Relaxed structures: BaCl2

One point defect at a time was put into BaCl2: Ba vacancy; Cl interstitial; Cu interstitial. The perfect cell has 24 atoms. Its lattice was held, and the atoms relaxed.

A neutral Ba vacancy in BaCl2 (Fm-3m), 24-atom cell, spin-polarized, relaxed in PBE (GPAW):
{"group": "Fm-3m", "cell": {"a": 14.786}, "sites": [["Ba", "4b", 0, 0, 0.5], ["Ba", "24d", 0, 0.25, 0.25], ["Cl", "32f", 0.1245, 0.1245, 0.3755], ["Cl", "32f", 0.1286, 0.1286, 0.1286]]}

A neutral Cl interstitial in BaCl2 (Fm-3m), 24-atom cell, spin-polarized, relaxed in PBE (GPAW):
{"group": "Fm-3m", "cell": {"a": 14.786}, "sites": [["Ba", "8c", 0.25, 0.25, 0.25], ["Ba", "24e", 0, 0, 0.2479], ["Cl", "4a", 0, 0, 0], ["Cl", "32f", 0.1242, 0.1242, 0.3758], ["Cl", "32f", 0.1286, 0.1286, 0.1286]]}

A neutral Cu interstitial in BaCl2 (Fm-3m), 24-atom cell, spin-polarized, relaxed in PBE (GPAW):
{"group": "Imm2", "cell": {"a": 10.455, "b": 14.786, "c": 10.455}, "sites": [["Ba", "4c", 0.2425, 0.5, 0.7463], ["Ba", "4c", 0.248, 0, 0.7458], ["Ba", "4d", 0, 0.2476, 0.5004], ["Ba", "4d", 0, 0.249, 0.0003], ["Cl", "4d", 0, 0.1218, 0.251], ["Cl", "4d", 0, 0.1264, 0.7531], ["Cl", "4d", 0, 0.3734, 0.7486], ["Cl", "4d", 0, 0.3739, 0.2502], ["Cl", "8e", 0.2455, 0.3736, 0.9976], ["Cl", "8e", 0.2493, 0.375, 0.4991], ["Cu", "2a", 0, 0, 0.4427]]}
